Relaxed structures: SnBi4S7

In SnBi4S7, a fraction x of the Bi atoms was replaced by As. Every composition used one cell of 12 atoms with 4 of these sites, and the atoms and the lattice relaxed.

SnBi4S7 (Cm), relaxed in PBEsol (VASP):
{"group": "Cm", "cell": {"a": 13.448, "b": 3.963, "c": 11.626, "beta": 103.86}, "sites": [["Bi", "2a", 0.0114, 0, 0.0256], ["Bi", "2a", 0.1273, 0, 0.4366], ["Bi", "2a", 0.1534, 0.5, 0.7706], ["Bi", "2a", 0.3062, 0, 0.1671], ["S", "2a", 0.0205, 0, 0.7907], ["S", "2a", 0.0286, 0.5, 0.5435], ["S", "2a", 0.1736, 0.5, 0.029], ["S", "2a", 0.2317, 0.5, 0.3482], ["S", "2a", 0.2656, 0, 0.6531], ["S", "2a", 0.3687, 0, 0.9629], ["S", "2a", 0.4504, 0.5, 0.2398], ["Sn", "2a", 0.3779, 0.5, 0.5686]]}
